Hg2As3P (Pc)

Hg2As3P was derived from HgP2 (Pna21) by replacing 75% of the P by As in an ordered pattern.

Method
We optimised the atoms and lattice with plane-wave r2SCAN, keeping the symmetry. For comparison we relaxed it with the hybrid HSE06 and PBEsol.

Computing times, on virtual CPUs of a shared AMD EPYC server
Method | k-points | One run
r2SCAN | 3×5×5 | 2.9 min on 1 CPU
PBEsol | 3×5×5 | 1.7 min on 1 CPU
HSE06 | 2×3×3 | 1.9 min on 2 CPUs
HISS | 2×3×3 | 1.7 min on 2 CPUs
One run is the wall time to compute the 12-atom cell from scratch, at fixed geometry with those k-points, plus any analysis of its bands, orbitals and charges, which differs between methods. Semilocal runs correct the energies, forces and stresses of HSE06 and HISS for a coarse k-mesh, and a single run's time leaves them out.

Spin-orbit coupling is left out of the properties listed below, though the crystal holds Hg. The formation energy's elemental references include orthorhombic P. The HSE06 k-mesh is coarse, which can put its gap about 0.05 eV off.

Structure
The crystal is monoclinic, Pc (No. 7), with a = 5.457 Å, b = 10.238 Å, c = 7.863 Å, β = 133.8°. Its sites are As 2a (0.420, 0.7387, 0.261), 2a (0.935, 0.3751, 0.078), 2a (0.285, 0.1207, 0.939); P 2a (0.402, 0.2410, 0.236); Hg 2a (0.866, 0.4042, 0.381), 2a (0.611, 0.1044, 0.606). Hg has 3 As at 2.62 to 2.78 and 1 P at 2.55 to 2.67 Å.

Properties
Property | Method and value
Band gap (eV) | r2SCAN gives 0.70, HSE06 gives 1.07, PBEsol gives 0.48
Formation energy (eV/atom) | r2SCAN gives 0.037, HSE06 gives −0.004, PBEsol gives 0.070
Volume per atom (Å³) | r2SCAN gives 26.44, HSE06 gives 26.37, PBEsol gives 25.90
Bulk modulus (GPa) | HSE06 gives 52, PBEsol gives 53
Harmonic-mean electron mass (m_e) | r2SCAN gives 0.232, HSE06 gives 0.200, PBEsol gives 0.134
Harmonic-mean hole mass (m_e) | r2SCAN gives 0.51

The hybrid HISS in a DFT program disagrees on the band gap, giving 1.45 eV.

Stability
At 0 K, r2SCAN finds no imaginary vibration at the zone centre. In r2SCAN it is unstable against its elements.